Relaxed structures: ZrAuIn

The outermost plane of Au on both faces of a (10-10) film of ZrAuIn was replaced by Cu, Pd or Ag. The film has 18 atoms in its cell. They relaxed, at the in-plane lattice that an earlier step gave it.

A (10-10) film of ZrAuIn, about 12 Å thick (on the ordered crystal's own axes), relaxed in PBEsol:
18
Lattice="4.0655 0 0 0 7.181 0 0 0 24.3072" pbc="T T F"
Zr 0 5.25 6.831
Au 2.033 0.063 7.048
In 2.033 2.802 7.017
Zr 0 0.619 9.042
Au 0 3.464 9.026
In 2.033 5.363 9.113
In 2.033 2.611 10.65
Au 2.033 7.138 11.115
Zr 0 5.005 11.606
Zr 0 1.414 12.701
Au 2.033 3.547 13.192
In 2.033 6.202 13.657
In 2.033 1.772 15.194
Zr 0 4.21 15.266
Au 0 7.054 15.282
Au 2.033 3.653 17.259
In 2.033 6.393 17.29
Zr 0 1.659 17.476

A (10-10) film of ZrAuIn, about 12 Å thick (on the ordered crystal's own axes), relaxed in r2SCAN:
18
Lattice="4.0655 0 0 0 7.181 0 0 0 24.3072" pbc="T T F"
Zr 0 5.222 6.724
In 2.033 2.781 6.938
Au 2.033 0.039 6.959
Zr 0 0.631 8.991
Au 0 3.465 8.975
In 2.033 5.369 9.063
In 2.033 2.643 10.649
Au 2.033 7.151 11.082
Zr 0 5.015 11.595
Zr 0 1.424 12.713
Au 2.033 3.56 13.225
In 2.033 6.234 13.658
In 2.033 1.778 15.244
Zr 0 4.221 15.316
Au 0 7.055 15.332
Au 2.033 3.629 17.348
In 2.033 6.372 17.369
Zr 0 1.631 17.583

A (10-10) film of ZrAuIn, about 12 Å thick (on the ordered crystal's own axes), with Cu for the outermost Au, spin-polarized, relaxed in PBEsol:
18
Lattice="4.0655 0 0 0 7.181 0 0 0 23.6462" pbc="T T F"
Zr 0 5.253 6.53
In 2.033 2.691 6.787
Cu 2.033 0.03 6.878
Zr 0 0.623 8.698
Au 0 3.508 8.718
In 2.033 5.414 8.765
In 2.033 2.616 10.306
Au 2.033 7.149 10.803
Zr 0 5.031 11.283
Zr 0 1.44 12.363
Au 2.033 3.559 12.843
In 2.033 6.207 13.341
In 2.033 1.824 14.881
Zr 0 4.213 14.948
Au 0 7.098 14.928
Cu 2.033 3.62 16.768
In 2.033 6.281 16.859
Zr 0 1.663 17.116

A (10-10) film of ZrAuIn, about 12 Å thick (on the ordered crystal's own axes), with Cu for the outermost Au, spin-polarized, relaxed in r2SCAN:
18
Lattice="4.0655 0 0 0 7.181 0 0 0 23.6462" pbc="T T F"
Zr 0 5.229 6.436
In 2.033 2.682 6.7
Cu 2.033 0.032 6.816
Zr 0 0.624 8.647
Au 0 3.506 8.671
In 2.033 5.414 8.722
In 2.033 2.639 10.297
Au 2.033 7.155 10.777
Zr 0 5.032 11.279
Zr 0 1.442 12.367
Au 2.033 3.565 12.869
In 2.033 6.229 13.349
In 2.033 1.824 14.924
Zr 0 4.214 15
Au 0 7.097 14.975
Cu 2.033 3.622 16.83
In 2.033 6.273 16.946
Zr 0 1.639 17.211

A (10-10) film of ZrAuIn, about 12 Å thick (on the ordered crystal's own axes), with Pd for the outermost Au, relaxed in PBEsol:
18
Lattice="4.0655 0 0 0 7.181 0 0 0 23.6462" pbc="T T F"
Zr 0 5.284 6.515
In 2.033 2.75 6.681
Pd 2.033 0.032 6.861
Zr 0 0.622 8.68
Au 0 3.484 8.676
In 2.033 5.372 8.8
In 2.033 2.61 10.299
Au 2.033 7.144 10.808
Zr 0 5.017 11.279
Zr 0 1.427 12.368
Au 2.033 3.553 12.838
In 2.033 6.201 13.347
In 2.033 1.782 14.846
Zr 0 4.213 14.966
Au 0 7.074 14.97
Pd 2.033 3.623 16.785
In 2.033 6.34 16.965
Zr 0 1.693 17.131

A (10-10) film of ZrAuIn, about 12 Å thick (on the ordered crystal's own axes), with Pd for the outermost Au, relaxed in r2SCAN:
18
Lattice="4.0655 0 0 0 7.181 0 0 0 23.6462" pbc="T T F"
Zr 0 5.247 6.425
In 2.033 2.742 6.591
Pd 2.033 0.025 6.788
Zr 0 0.63 8.632
Au 0 3.479 8.626
In 2.033 5.376 8.752
In 2.033 2.639 10.297
Au 2.033 7.155 10.777
Zr 0 5.022 11.267
Zr 0 1.432 12.38
Au 2.033 3.564 12.869
In 2.033 6.229 13.349
In 2.033 1.785 14.894
Zr 0 4.22 15.014
Au 0 7.069 15.02
Pd 2.033 3.615 16.858
In 2.033 6.333 17.055
Zr 0 1.657 17.221

A (10-10) film of ZrAuIn, about 12 Å thick (on the ordered crystal's own axes), with Ag for the outermost Au, relaxed in PBEsol:
18
Lattice="4.0655 0 0 0 7.181 0 0 0 23.6462" pbc="T T F"
Zr 0 5.172 6.507
Ag 2.033 0.101 6.616
In 2.033 2.816 6.752
Zr 0 0.603 8.736
Au 0 3.472 8.735
In 2.033 5.403 8.727
In 2.033 2.613 10.333
Au 2.033 7.134 10.773
Zr 0 4.999 11.279
Zr 0 1.409 12.367
Au 2.033 3.544 12.873
In 2.033 6.203 13.313
In 2.033 1.813 14.919
Zr 0 4.193 14.911
Au 0 7.063 14.911
In 2.033 6.407 16.894
Ag 2.033 3.692 17.03
Zr 0 1.582 17.139

A (10-10) film of ZrAuIn, about 12 Å thick (on the ordered crystal's own axes), with Ag for the outermost Au, relaxed in r2SCAN:
18
Lattice="4.0655 0 0 0 7.181 0 0 0 23.6462" pbc="T T F"
Zr 0 5.149 6.411
Ag 2.033 0.088 6.511
In 2.033 2.805 6.69
Zr 0 0.609 8.681
Au 0 3.473 8.692
In 2.033 5.409 8.674
In 2.033 2.638 10.333
Au 2.033 7.142 10.739
Zr 0 5.003 11.27
Zr 0 1.412 12.376
Au 2.033 3.552 12.907
In 2.033 6.229 13.313
In 2.033 1.818 14.973
Zr 0 4.199 14.965
Au 0 7.063 14.954
In 2.033 6.396 16.956
Ag 2.033 3.678 17.136
Zr 0 1.558 17.236
